Relaxed structures: SrCuO2

In SrCuO2, one Sr atom in 8 was replaced by Ca or La. All runs used one cell of 32 atoms, in which the atoms and the lattice relaxed.

SrCuO2 (P4/mmm), relaxed in SOGGA (VASP):
{"group": "P4/mmm", "cell": {"a": 3.885, "c": 3.424}, "sites": [["Cu", "1d", 0.5, 0.5, 0.5], ["O", "2e", 0, 0.5, 0.5], ["Sr", "1a", 0, 0, 0]]}

SrCuO2 (P4/mmm), relaxed in r2SCAN+D4+SOC (our DFT code):
{"group": "P4/mmm", "cell": {"a": 3.899, "c": 3.432}, "sites": [["Cu", "1d", 0.5, 0.5, 0.5], ["O", "2e", 0, 0.5, 0.5], ["Sr", "1a", 0, 0, 0]]}

SrCuO2 (P4/mmm), relaxed in optB88-vdW (CP2K):
{"group": "P4/mmm", "cell": {"a": 3.971, "c": 3.467}, "sites": [["Cu", "1d", 0.5, 0.5, 0.5], ["O", "2e", 0, 0.5, 0.5], ["Sr", "1a", 0, 0, 0]]}

Ca substituting for Sr in SrCuO2 (P4/mmm), 1 in 8, relaxed in r2SCAN (our DFT code):
{"group": "I4/mmm", "cell": {"a": 7.796, "c": 13.656}, "sites": [["Ca", "2a", 0, 0, 0], ["Cu", "16m", 0.2493, 0.2493, 0.1228], ["O", "16n", 0, 0.2458, 0.1207], ["O", "16n", 0, 0.2509, 0.3743], ["Sr", "2b", 0, 0, 0.5], ["Sr", "4c", 0, 0.5, 0], ["Sr", "4d", 0, 0.5, 0.25], ["Sr", "4e", 0, 0, 0.2483]]}

Ca substituting for Sr in SrCuO2 (P4/mmm), 1 in 8, relaxed in PBEsol (our DFT code):
{"group": "I4/mmm", "cell": {"a": 7.754, "c": 13.571}, "sites": [["Ca", "2a", 0, 0, 0], ["Cu", "16m", 0.2494, 0.2494, 0.1227], ["O", "16n", 0, 0.2456, 0.1208], ["O", "16n", 0, 0.251, 0.3742], ["Sr", "2b", 0, 0, 0.5], ["Sr", "4c", 0, 0.5, 0], ["Sr", "4d", 0, 0.5, 0.25], ["Sr", "4e", 0, 0, 0.2482]]}

Ca substituting for Sr in SrCuO2 (P4/mmm), 1 in 8, relaxed in SOGGA (VASP):
{"group": "I4/mmm", "cell": {"a": 7.754, "c": 13.559}, "sites": [["Ca", "2a", 0, 0, 0], ["Cu", "16m", 0.2494, 0.2494, 0.1226], ["O", "16n", 0, 0.2455, 0.1208], ["O", "16n", 0, 0.251, 0.3743], ["Sr", "2b", 0, 0, 0.5], ["Sr", "4c", 0, 0.5, 0], ["Sr", "4d", 0, 0.5, 0.25], ["Sr", "4e", 0, 0, 0.2483]]}

Ca substituting for Sr in SrCuO2 (P4/mmm), 1 in 8, relaxed in r2SCAN+D4+SOC (our DFT code):
{"group": "I4/mmm", "cell": {"a": 7.781, "c": 13.59}, "sites": [["Ca", "2a", 0, 0, 0], ["Cu", "16m", 0.2493, 0.2493, 0.1227], ["O", "16n", 0, 0.2457, 0.1207], ["O", "16n", 0, 0.2509, 0.3743], ["Sr", "2b", 0, 0, 0.5], ["Sr", "4c", 0, 0.5, 0], ["Sr", "4d", 0, 0.5, 0.25], ["Sr", "4e", 0, 0, 0.2483]]}

Ca substituting for Sr in SrCuO2 (P4/mmm), 1 in 8, relaxed in HSE06 (our DFT code):
{"group": "I4/mmm", "cell": {"a": 7.816, "c": 13.635}, "sites": [["Ca", "2a", 0, 0, 0], ["Cu", "16m", 0.2492, 0.2492, 0.123], ["O", "16n", 0, 0.246, 0.121], ["O", "16n", 0, 0.2509, 0.3742], ["Sr", "2b", 0, 0, 0.5], ["Sr", "4c", 0, 0.5, 0], ["Sr", "4d", 0, 0.5, 0.25], ["Sr", "4e", 0, 0, 0.2483]]}

Ca substituting for Sr in SrCuO2 (P4/mmm), 1 in 8, relaxed in HISS (our DFT code):
{"group": "I4/mmm", "cell": {"a": 7.783, "c": 13.563}, "sites": [["Ca", "2a", 0, 0, 0], ["Cu", "16m", 0.2492, 0.2492, 0.1229], ["O", "16n", 0, 0.2461, 0.121], ["O", "16n", 0, 0.2509, 0.3742], ["Sr", "2b", 0, 0, 0.5], ["Sr", "4c", 0, 0.5, 0], ["Sr", "4d", 0, 0.5, 0.25], ["Sr", "4e", 0, 0, 0.2484]]}

Ca substituting for Sr in SrCuO2 (P4/mmm), 1 in 8, relaxed in optB88-vdW (CP2K):
{"group": "I4/mmm", "cell": {"a": 7.924, "c": 13.731}, "sites": [["Ca", "2a", 0, 0, 0], ["Cu", "16m", 0.2492, 0.2492, 0.1227], ["O", "16n", 0, 0.2455, 0.1206], ["O", "16n", 0, 0.2511, 0.3741], ["Sr", "2b", 0, 0, 0.5], ["Sr", "4c", 0, 0.5, 0], ["Sr", "4d", 0, 0.5, 0.25], ["Sr", "4e", 0, 0, 0.2482]]}

La substituting for Sr in SrCuO2 (P4/mmm), 1 in 8, relaxed in r2SCAN (our DFT code):
{"group": "I4/mmm", "cell": {"a": 7.859, "c": 13.691}, "sites": [["Cu", "16m", 0.2491, 0.2491, 0.3758], ["La", "2a", 0, 0, 0], ["O", "16n", 0, 0.2457, 0.121], ["O", "16n", 0, 0.251, 0.3739], ["Sr", "2b", 0, 0, 0.5], ["Sr", "4c", 0, 0.5, 0], ["Sr", "4d", 0, 0.5, 0.25], ["Sr", "4e", 0, 0, 0.2525]]}

La substituting for Sr in SrCuO2 (P4/mmm), 1 in 8, relaxed in PBEsol (our DFT code):
{"group": "I4/mmm", "cell": {"a": 7.812, "c": 13.598}, "sites": [["Cu", "16m", 0.2492, 0.2492, 0.376], ["La", "2a", 0, 0, 0], ["O", "16n", 0, 0.2452, 0.121], ["O", "16n", 0, 0.2512, 0.3739], ["Sr", "2b", 0, 0, 0.5], ["Sr", "4c", 0, 0.5, 0], ["Sr", "4d", 0, 0.5, 0.25], ["Sr", "4e", 0, 0, 0.2524]]}

La substituting for Sr in SrCuO2 (P4/mmm), 1 in 8, relaxed in SOGGA (VASP):
{"group": "I4/mmm", "cell": {"a": 7.81, "c": 13.577}, "sites": [["Cu", "16m", 0.2493, 0.2493, 0.3763], ["La", "2a", 0, 0, 0], ["O", "16n", 0, 0.2449, 0.1208], ["O", "16n", 0, 0.2513, 0.374], ["Sr", "2b", 0, 0, 0.5], ["Sr", "4c", 0, 0.5, 0], ["Sr", "4d", 0, 0.5, 0.25], ["Sr", "4e", 0, 0, 0.2523]]}

La substituting for Sr in SrCuO2 (P4/mmm), 1 in 8, relaxed in r2SCAN+D4+SOC (our DFT code):
{"group": "I4/mmm", "cell": {"a": 7.844, "c": 13.628}, "sites": [["Cu", "16m", 0.2491, 0.2491, 0.3757], ["La", "2a", 0, 0, 0], ["O", "16n", 0, 0.2458, 0.1211], ["O", "16n", 0, 0.2511, 0.3739], ["Sr", "2b", 0, 0, 0.5], ["Sr", "4c", 0, 0.5, 0], ["Sr", "4d", 0, 0.5, 0.25], ["Sr", "4e", 0, 0, 0.2525]]}

La substituting for Sr in SrCuO2 (P4/mmm), 1 in 8, relaxed in HSE06 (our DFT code):
{"group": "I4/mmm", "cell": {"a": 7.88, "c": 13.66}, "sites": [["Cu", "16m", 0.2493, 0.2493, 0.376], ["La", "2a", 0, 0, 0], ["O", "16n", 0, 0.2453, 0.1203], ["O", "16n", 0, 0.2509, 0.3736], ["Sr", "2b", 0, 0, 0.5], ["Sr", "4c", 0, 0.5, 0], ["Sr", "4d", 0, 0.5, 0.25], ["Sr", "4e", 0, 0, 0.2528]]}

La substituting for Sr in SrCuO2 (P4/mmm), 1 in 8, relaxed in HISS (our DFT code):
{"group": "I4/mmm", "cell": {"a": 7.852, "c": 13.594}, "sites": [["Cu", "16m", 0.2492, 0.2492, 0.3758], ["La", "2a", 0, 0, 0], ["O", "16n", 0, 0.2457, 0.1206], ["O", "16n", 0, 0.2508, 0.3737], ["Sr", "2b", 0, 0, 0.5], ["Sr", "4c", 0, 0.5, 0], ["Sr", "4d", 0, 0.5, 0.25], ["Sr", "4e", 0, 0, 0.2528]]}
